Relaxed structures: TiS3

In TiS3, one S atom in 24 (site 2 of 3) was replaced by N, P or Cl. All runs used one cell of 32 atoms, in which the atoms and the lattice relaxed.

N substituting for S (site 2 of 3) in TiS3 (P21/m), 1 in 24, spin-polarized, relaxed in r2SCAN+D3(BJ):
32
Lattice="-4.9974 6.7444 0.0147 -4.9974 -6.7444 0.0147 3.873 0 8.6968" pbc="T T T"
S -5.821 -0.844 1.503
S -2.813 -0.828 1.548
S -5.821 2.53 1.503
S -2.813 2.514 1.548
S -2.855 -4.252 1.6
S -5.777 -4.249 1.58
S -7.853 -0.807 1.615
S -0.78 -0.809 1.566
Ti -1.806 -2.53 3.01
Ti -1.806 4.216 3.01
Ti -6.75 0.843 3.082
Ti -1.816 0.843 3.097
S -4.315 -2.532 3.897
S -4.302 0.843 3.934
S -4.315 4.218 3.897
N 0.634 0.843 4.276
S -1.788 -4.219 4.788
S -1.837 -0.857 4.803
S -6.785 -0.839 4.803
S -1.837 2.543 4.803
Ti 0.671 -0.622 5.425
Ti 0.671 2.308 5.425
Ti -4.313 -0.871 5.696
Ti -4.313 2.557 5.696
S 1.709 0.843 7.13
S -0.312 -2.551 7.203
S -3.297 -2.531 7.172
S -5.308 0.843 7.236
S -3.285 0.843 7.198
S -0.311 0.843 7.188
S -3.297 4.217 7.172
S -0.312 4.237 7.203

N substituting for S (site 2 of 3) in TiS3 (P21/m), 1 in 24, spin-polarized, relaxed in PBE+D3(BJ) (doubtful):
32
Lattice="-4.9151 6.6817 0.0093 -4.9151 -6.6817 0.0093 3.8183 0 8.5995" pbc="T T T"
S -5.652 -4.196 1.496
S -2.853 -4.197 1.548
S -5.715 -0.812 1.457
S -2.79 -0.799 1.524
S -0.737 -0.816 1.487
S -5.715 2.483 1.457
S -2.79 2.469 1.524
S -7.768 -0.814 1.557
Ti -1.772 -2.505 2.949
Ti -1.772 4.176 2.949
Ti -6.705 0.835 3.04
Ti -1.721 0.835 3.052
S -4.237 -2.488 3.831
S -4.237 4.159 3.831
S -4.231 0.835 3.885
N 0.64 0.835 4.179
S -1.749 -4.17 4.753
S -1.801 -0.854 4.763
S -6.664 -0.841 4.762
S -1.801 2.525 4.763
Ti 0.671 -0.639 5.375
Ti 0.671 2.31 5.375
Ti -4.236 -0.861 5.654
Ti -4.236 2.532 5.654
S -3.205 -2.553 7.098
S -0.321 -2.474 7.144
S -3.191 0.835 7.137
S -0.315 0.835 7.133
S 1.718 0.835 7.068
S -0.321 4.145 7.144
S -3.205 4.224 7.098
S -5.234 0.835 7.193

P substituting for S (site 2 of 3) in TiS3 (P21/m), 1 in 24, relaxed in r2SCAN+D3(BJ):
32
Lattice="-4.9711 6.7454 0.0047 -4.9711 -6.7454 0.0047 3.8696 0 8.7529" pbc="T T T"
S -5.764 -4.224 1.529
S -5.761 -0.866 1.513
S -2.829 -0.868 1.545
S -0.793 -0.835 1.525
S -5.761 2.553 1.513
S -2.829 2.555 1.545
S -2.826 -4.227 1.562
S -7.797 -0.832 1.566
Ti -1.794 -2.53 3.041
Ti -6.768 0.843 3.024
Ti -1.791 0.843 3.016
Ti -1.794 4.217 3.041
S -4.282 -2.558 3.938
S -4.282 0.843 3.927
P 0.687 0.843 3.884
S -4.282 4.244 3.938
S -1.81 -4.222 4.819
S -6.782 -0.837 4.824
S -1.769 -0.836 4.818
S -1.769 2.522 4.818
Ti -4.279 -0.842 5.712
Ti -4.279 2.529 5.712
Ti 0.692 -0.833 5.767
Ti 0.692 2.519 5.767
S -0.309 -2.556 7.246
S -3.246 -2.504 7.214
S -5.279 0.843 7.223
S -3.247 0.843 7.187
S 1.726 0.843 7.24
S -3.246 4.19 7.214
S -0.309 4.242 7.246
S -0.311 0.843 7.279

P substituting for S (site 2 of 3) in TiS3 (P21/m), 1 in 24, relaxed in PBE+D3(BJ):
32
Lattice="-4.9003 6.6879 -0.0042 -4.9003 -6.6879 -0.0042 3.8301 0 8.6627" pbc="T T T"
S -5.648 -0.863 1.443
S -5.648 2.535 1.443
S -5.655 -4.194 1.47
S -2.806 -4.199 1.528
S -2.813 -0.866 1.498
S -7.706 -0.817 1.523
S -0.754 -0.822 1.474
S -2.813 2.538 1.498
Ti -1.759 -2.509 2.986
Ti -6.646 0.836 2.959
Ti -1.772 0.836 2.957
Ti -1.759 4.181 2.986
P 0.683 0.836 3.828
S -4.213 -2.54 3.871
S -4.213 0.836 3.859
S -4.213 4.212 3.871
S -1.777 -4.188 4.776
S -6.678 -0.828 4.772
S -1.734 -0.827 4.774
S -1.734 2.499 4.774
Ti -4.211 -0.836 5.658
Ti 0.689 -0.827 5.722
Ti -4.211 2.508 5.658
Ti 0.689 2.499 5.722
S -3.164 0.836 7.121
S -3.164 -2.483 7.15
S -0.318 -2.533 7.204
S -5.215 0.836 7.174
S -0.319 0.836 7.238
S 1.738 0.836 7.183
S -3.164 4.155 7.15
S -0.318 4.205 7.204
